Relaxed structures: NaLi3C2O6

In NaLi3C2O6 at 12 GPa, every Na atom was replaced by Ag or Tl. Each began in the structure of NaLi3C2O6, and the atoms and the lattice relaxed at 12 GPa within its symmetry.

Li3AgC2O6 (C2/m), at 12 GPa, relaxed in PBE (VASP):
{"group": "C2/m", "cell": {"a": 8.417, "b": 5.125, "c": 5.54, "beta": 115.42}, "sites": [["Ag", "2a", 0, 0, 0], ["C", "4i", 0.1397, 0.5, 0.2768], ["Li", "2c", 0, 0, 0.5], ["Li", "4i", 0.1446, 0.5, 0.751], ["O", "4i", 0.2422, 0.5, 0.1596], ["O", "8j", 0.082, 0.2872, 0.3379]]}
